Relaxed structures: AuSn3Sb2

In AuSn3Sb2, one Sn atom in 15 (next to 4 Au and 2 Sb) was replaced by Mg, Ge or In. All runs used one cell of 30 atoms, in which the atoms and the lattice relaxed.

AuSn3Sb2 (I4/mmm), relaxed in HSE06:
{"group": "I4/mmm", "cell": {"a": 4.217, "c": 17.987}, "sites": [["Au", "2a", 0, 0, 0], ["Sb", "4e", 0, 0, 0.3271], ["Sn", "2b", 0, 0, 0.5], ["Sn", "4e", 0, 0, 0.1548]]}

Mg substituting for Sn (next to 4 Au and 2 Sb) in AuSn3Sb2 (I4/mmm), 1 in 15, relaxed in r2SCAN:
{"group": "I4/m", "cell": {"a": 9.474, "c": 17.926}, "sites": [["Au", "2b", 0, 0, 0.5], ["Au", "8h", 0.0917, 0.3093, 0], ["Mg", "2a", 0, 0, 0], ["Sb", "4e", 0, 0, 0.162], ["Sb", "16i", 0.0999, 0.2993, 0.3281], ["Sn", "4e", 0, 0, 0.3413], ["Sn", "8h", 0.1206, 0.2857, 0.5], ["Sn", "16i", 0.0996, 0.3006, 0.1551]]}

Mg substituting for Sn (next to 4 Au and 2 Sb) in AuSn3Sb2 (I4/mmm), 1 in 15, relaxed in PBEsol:
{"group": "I4/m", "cell": {"a": 9.377, "c": 17.829}, "sites": [["Au", "2a", 0, 0, 0], ["Au", "8h", 0.0956, 0.3103, 0.5], ["Mg", "2b", 0, 0, 0.5], ["Sb", "4e", 0, 0, 0.3339], ["Sb", "16i", 0.1001, 0.2997, 0.1734], ["Sn", "4e", 0, 0, 0.1565], ["Sn", "8h", 0.1134, 0.2912, 0], ["Sn", "16i", 0.1, 0.3003, 0.3465]]}

Mg substituting for Sn (next to 4 Au and 2 Sb) in AuSn3Sb2 (I4/mmm), 1 in 15, relaxed in HSE06:
{"group": "I4/m", "cell": {"a": 9.449, "c": 17.888}, "sites": [["Au", "2a", 0, 0, 0], ["Au", "8h", 0.0889, 0.3141, 0.5], ["Mg", "2b", 0, 0, 0.5], ["Sb", "4e", 0, 0, 0.3379], ["Sb", "16i", 0.0999, 0.2993, 0.173], ["Sn", "4e", 0, 0, 0.1596], ["Sn", "8h", 0.1227, 0.2829, 0], ["Sn", "16i", 0.1, 0.3009, 0.345]]}

Ge substituting for Sn (next to 4 Au and 2 Sb) in AuSn3Sb2 (I4/mmm), 1 in 15, relaxed in r2SCAN:
{"group": "I4/m", "cell": {"a": 9.448, "c": 17.923}, "sites": [["Au", "2a", 0, 0, 0], ["Au", "8h", 0.0964, 0.2901, 0.5], ["Ge", "2b", 0, 0, 0.5], ["Sb", "4e", 0, 0, 0.3345], ["Sb", "16i", 0.0995, 0.3001, 0.1719], ["Sn", "4e", 0, 0, 0.1573], ["Sn", "8h", 0.0961, 0.2998, 0], ["Sn", "16i", 0.1003, 0.2996, 0.3452]]}

Ge substituting for Sn (next to 4 Au and 2 Sb) in AuSn3Sb2 (I4/mmm), 1 in 15, relaxed in PBEsol:
{"group": "I4/m", "cell": {"a": 9.349, "c": 17.83}, "sites": [["Au", "2b", 0, 0, 0.5], ["Au", "8h", 0.096, 0.2871, 0], ["Ge", "2a", 0, 0, 0], ["Sb", "4e", 0, 0, 0.1671], ["Sb", "16i", 0.0996, 0.3001, 0.3267], ["Sn", "4e", 0, 0, 0.3445], ["Sn", "8h", 0.0948, 0.3009, 0.5], ["Sn", "16i", 0.1004, 0.2999, 0.1533]]}

Ge substituting for Sn (next to 4 Au and 2 Sb) in AuSn3Sb2 (I4/mmm), 1 in 15, relaxed in HSE06:
{"group": "I4/m", "cell": {"a": 9.422, "c": 17.884}, "sites": [["Au", "2a", 0, 0, 0], ["Au", "8h", 0.0956, 0.2885, 0.5], ["Ge", "2b", 0, 0, 0.5], ["Sb", "4e", 0, 0, 0.3336], ["Sb", "16i", 0.0997, 0.3, 0.1729], ["Sn", "4e", 0, 0, 0.1573], ["Sn", "8h", 0.0948, 0.2999, 0], ["Sn", "16i", 0.1004, 0.2999, 0.3452]]}

In substituting for Sn (next to 4 Au and 2 Sb) in AuSn3Sb2 (I4/mmm), 1 in 15, relaxed in r2SCAN:
{"group": "I4/m", "cell": {"a": 9.47, "c": 17.967}, "sites": [["Au", "2a", 0, 0, 0], ["Au", "8h", 0.0998, 0.3052, 0.5], ["In", "2b", 0, 0, 0.5], ["Sb", "4e", 0, 0, 0.3296], ["Sb", "16i", 0.0999, 0.2998, 0.1721], ["Sn", "4e", 0, 0, 0.1558], ["Sn", "8h", 0.1063, 0.2964, 0], ["Sn", "16i", 0.0998, 0.3004, 0.3452]]}

In substituting for Sn (next to 4 Au and 2 Sb) in AuSn3Sb2 (I4/mmm), 1 in 15, relaxed in PBEsol:
{"group": "I4/m", "cell": {"a": 9.369, "c": 17.884}, "sites": [["Au", "2a", 0, 0, 0], ["Au", "8h", 0.1004, 0.3037, 0.5], ["In", "2b", 0, 0, 0.5], ["Sb", "4e", 0, 0, 0.327], ["Sb", "16i", 0.0999, 0.3, 0.1735], ["Sn", "4e", 0, 0, 0.1539], ["Sn", "8h", 0.1032, 0.2985, 0], ["Sn", "16i", 0.0999, 0.3001, 0.3468]]}

In substituting for Sn (next to 4 Au and 2 Sb) in AuSn3Sb2 (I4/mmm), 1 in 15, relaxed in HSE06:
{"group": "I4/m", "cell": {"a": 9.444, "c": 17.936}, "sites": [["Au", "2a", 0, 0, 0], ["Au", "8h", 0.0998, 0.306, 0.5], ["In", "2b", 0, 0, 0.5], ["Sb", "4e", 0, 0, 0.3274], ["Sb", "16i", 0.0999, 0.2999, 0.1733], ["Sn", "4e", 0, 0, 0.1555], ["Sn", "8h", 0.1058, 0.2971, 0], ["Sn", "16i", 0.0998, 0.3003, 0.3454]]}
